Computed properties of Th5Sb3 (P63/mcm)

Th5Sb3 was derived from Th5Bi3 (P63/mcm) by replacing Bi by Sb.

We optimised the atoms and lattice with plane-wave r2SCAN in our DFT code, keeping the symmetry. For comparison we relaxed it with PBEsol (our DFT code) and the machine-learned potential SevenNet-l3i5.

Computing times, on virtual CPUs of a shared Intel Xeon (Granite Rapids) server
Method | k-points | One run
r2SCAN (our DFT code) | 4×4×5 | 3.5 min on 1 CPU
r2SCAN (VASP) | 4×4×5 | not given
PBEsol (our DFT code) | 4×4×5 | 3.4 min on 1 CPU
r2SCAN+D3(BJ)+SOC (our DFT code) | 4×4×5 | 5.6 min on 4 CPUs
SevenNet-l3i5 | n/a | under 1 s on 1 CPU
One run is the wall time to compute the 16-atom cell from scratch, at fixed geometry with those k-points, plus any analysis of its bands, orbitals and charges, which differs between methods.

The density of states is a broadened average over interpolated bands, and can be 20% or more from the value at the Fermi level itself.

Property | Method and value
Formation energy (eV/atom) | r2SCAN gives −0.787, PBEsol gives −0.699, SevenNet-l3i5 gives −0.686
Volume per atom (Å³) | r2SCAN gives 30.81, PBEsol gives 29.45, SevenNet-l3i5 gives 29.87
Bulk modulus (GPa) | PBEsol gives 83, SevenNet-l3i5 gives 72
Density of states within 0.4 eV of E_F (states/eV per atom) | r2SCAN gives 1.03, PBEsol gives 1.11
Highest phonon at Γ (cm⁻¹) | PBEsol gives 165, SevenNet-l3i5 gives 138

It has no band gap in r2SCAN, and the states at the Fermi level are mainly Th d and Th f.

At 0 K, PBEsol finds no imaginary vibration at the zone centre.

Hexagonal, P63/mcm (No. 193), with a = 9.407 Å, c = 6.433 Å
Sb 6g (0, 0.6180, 1/4)
Th 4d (1/3, 2/3, 0), 6g (0, 0.2628, 1/4)